Computed properties of HgGeSb2 (P3m1)

This crystal was modelled from CdGeSb2 (P3m1; itself made from InAs by substitution) by replacing Cd by Hg.

Method
VASP relaxed the cell in r2SCAN, with PBE PAW potentials (Ge_d, Sb, Hg), a 500 eV cutoff, Gaussian smearing of 0.1 eV. A copy was also relaxed with PBEsol (VASP), the machine-learned potential PET-OMat-S and SCAN (VASP).

Computing times, on virtual CPUs of a shared Intel Xeon server
Method | k-points | One run
r2SCAN (VASP) | 9×9×5 | not given
r2SCAN (GPAW) | 9×9×5 | 78 s on 8 CPUs
PBEsol (VASP) | 9×9×5 | not given
SCAN (VASP) | 9×9×5 | not given
PET-OMat-S | n/a | under 1 s on 1 CPU
One run is the wall time to compute the 4-atom cell from scratch, at fixed geometry with those k-points, plus any analysis of its bands, orbitals and charges, which differs between methods.

The Fermi velocity is from interpolated bands, which at times puts it 10 to 20% too low. The density of states is a broadened average over interpolated bands, and can be 20% or more from the value at the Fermi level itself.

Properties
Property | r2SCAN | PBEsol | PET-OMat-S | SCAN
Formation energy (eV/atom) | 0.175 | 0.185 | 0.151 | 0.137
Volume per atom (Å³) | 32.14 | 31.54 | 33.43 | 31.21
Bulk modulus (GPa) | n/a | n/a | 39 | n/a
Density of states at E_F (states/eV per atom) | 0.41 | 0.45 | n/a | 0.42
Highest phonon at Γ (cm⁻¹) | n/a | 211 | 199 | n/a
Mean Fermi velocity (10⁵ m/s) | 4.3 | 4.4 | n/a | 4.6

It has no band gap in r2SCAN.

Stability
At 0 K, PET-OMat-S finds no imaginary vibration in a supercell of 32 atoms. In r2SCAN it is unstable against its elements.

Structure
data_HgGeSb2
_symmetry_space_group_name_H-M 'P3m1'
_symmetry_Int_Tables_number 156
_cell_length_a 4.491
_cell_length_b 4.491
_cell_length_c 7.359
_cell_angle_alpha 90
_cell_angle_beta 90
_cell_angle_gamma 120
loop_
_atom_site_label
_atom_site_fract_x
_atom_site_fract_y
_atom_site_fract_z
Ge1 0.3333 0.6667 0.9858
Hg1 0 0 0.5128
Sb1 0 0 0.1238
Sb2 0.3333 0.6667 0.6266